Relaxed structures: GaN

In GaN, one Ga atom in 16 was replaced by Sc or Zr. All runs used one cell of 32 atoms, in which the atoms and the lattice relaxed.

GaN (F-43m), relaxed in AM05 (VASP):
{"group": "F-43m", "cell": {"a": 4.494}, "sites": [["Ga", "4a", 0, 0, 0], ["N", "4d", 0.25, 0.25, 0.75]]}

Sc substituting for Ga in GaN (F-43m), 1 in 16, relaxed in r2SCAN (VASP):
{"group": "I-43m", "cell": {"a": 9.06}, "sites": [["Ga", "6b", 0, 0, 0.5], ["Ga", "24g", 0.0008, 0.2519, 0.7481], ["N", "8c", 0.1317, 0.1317, 0.8683], ["N", "24g", 0.1239, 0.1239, 0.3746], ["Sc", "2a", 0, 0, 0]]}

Sc substituting for Ga in GaN (F-43m), 1 in 16, relaxed in PBEsol (Quantum ESPRESSO):
{"group": "I-43m", "cell": {"a": 9.043}, "sites": [["Ga", "6b", 0, 0, 0.5], ["Ga", "24g", 0.0007, 0.2517, 0.7483], ["N", "8c", 0.1311, 0.1311, 0.8689], ["N", "24g", 0.124, 0.124, 0.3747], ["Sc", "2a", 0, 0, 0]]}

Sc substituting for Ga in GaN (F-43m), 1 in 16, relaxed in BEEF-vdW (VASP):
{"group": "I-43m", "cell": {"a": 9.173}, "sites": [["Ga", "6b", 0, 0, 0.5], ["Ga", "24g", 0.0009, 0.2516, 0.7484], ["N", "8c", 0.1308, 0.1308, 0.8692], ["N", "24g", 0.124, 0.124, 0.3747], ["Sc", "2a", 0, 0, 0]]}

Zr substituting for Ga in GaN (F-43m), 1 in 16, relaxed in r2SCAN (VASP):
{"group": "I-43m", "cell": {"a": 9.111}, "sites": [["Ga", "6b", 0, 0, 0.5], ["Ga", "24g", 0.0007, 0.2536, 0.2536], ["N", "8c", 0.1308, 0.1308, 0.8692], ["N", "24g", 0.1239, 0.1239, 0.3746], ["Zr", "2a", 0, 0, 0]]}

Zr substituting for Ga in GaN (F-43m), 1 in 16, relaxed in PBEsol (Quantum ESPRESSO):
{"group": "I-43m", "cell": {"a": 9.095}, "sites": [["Ga", "6b", 0, 0, 0.5], ["Ga", "24g", 0.0009, 0.2534, 0.2534], ["N", "8c", 0.1305, 0.1305, 0.8695], ["N", "24g", 0.124, 0.124, 0.3747], ["Zr", "2a", 0, 0, 0]]}

Zr substituting for Ga in GaN (F-43m), 1 in 16, relaxed in BEEF-vdW (VASP):
{"group": "I-43m", "cell": {"a": 9.229}, "sites": [["Ga", "6b", 0, 0, 0.5], ["Ga", "24g", 0.0009, 0.2533, 0.2533], ["N", "8c", 0.1297, 0.1297, 0.8703], ["N", "24g", 0.1241, 0.1241, 0.3747], ["Zr", "2a", 0, 0, 0]]}

Zr substituting for Ga in GaN (F-43m), 1 in 16, relaxed in AM05 (VASP):
{"group": "I-43m", "cell": {"a": 9.087}, "sites": [["Ga", "6b", 0, 0, 0.5], ["Ga", "24g", 0.001, 0.2534, 0.2534], ["N", "8c", 0.1307, 0.1307, 0.8693], ["N", "24g", 0.124, 0.124, 0.3747], ["Zr", "2a", 0, 0, 0]]}
